Relaxed structures: FeNiGe

Biaxial strain was applied to FeNiGe in the (11-20) plane. Positive strain is tensile. Indices refer to the conventional cell of the ordered crystal (P63/mmc). The atoms and the rest of the lattice relaxed, so that the only stress is the imposed one.

FeNiGe (P63/mmc), spin-polarized, relaxed in PBE (GPAW):
{"group": "P6_3/mmc", "cell": {"a": 4.081, "c": 5.103}, "sites": [["Fe", "2a", 0, 0, 0], ["Ge", "2c", "1/3", "2/3", 0.25], ["Ni", "2d", "1/3", "2/3", 0.75]]}

FeNiGe (P63/mmc), +0.8% biaxial strain in the (11-20) plane, spin-polarized, relaxed in PBE (GPAW):
{"group": "Cmcm", "cell": {"a": 4.03, "b": 7.125, "c": 5.144}, "sites": [["Fe", "4a", 0, 0, 0], ["Ge", "4c", 0, 0.3362, 0.25], ["Ni", "4c", 0, 0.3332, 0.75]]}

FeNiGe (P63/mmc), +1.6% biaxial strain in the (11-20) plane, spin-polarized, relaxed in PBE (GPAW):
{"group": "Cmcm", "cell": {"a": 3.998, "b": 7.182, "c": 5.185}, "sites": [["Fe", "4a", 0, 0, 0], ["Ge", "4c", 0, 0.3378, 0.25], ["Ni", "4c", 0, 0.333, 0.75]]}

FeNiGe (P63/mmc), +2.4% biaxial strain in the (11-20) plane, spin-polarized, relaxed in PBE (GPAW):
{"group": "Cmcm", "cell": {"a": 3.969, "b": 7.238, "c": 5.226}, "sites": [["Fe", "4a", 0, 0, 0], ["Ge", "4c", 0, 0.3395, 0.25], ["Ni", "4c", 0, 0.3328, 0.75]]}

FeNiGe (P63/mmc), +2.4% biaxial strain in the (11-20) plane, other dimensions held, spin-polarized, relaxed in PBE (GPAW):
{"group": "Cmcm", "cell": {"a": 4.081, "b": 7.238, "c": 5.226}, "sites": [["Fe", "4a", 0, 0, 0], ["Ge", "4c", 0, 0.3363, 0.25], ["Ni", "4c", 0, 0.3334, 0.75]]}
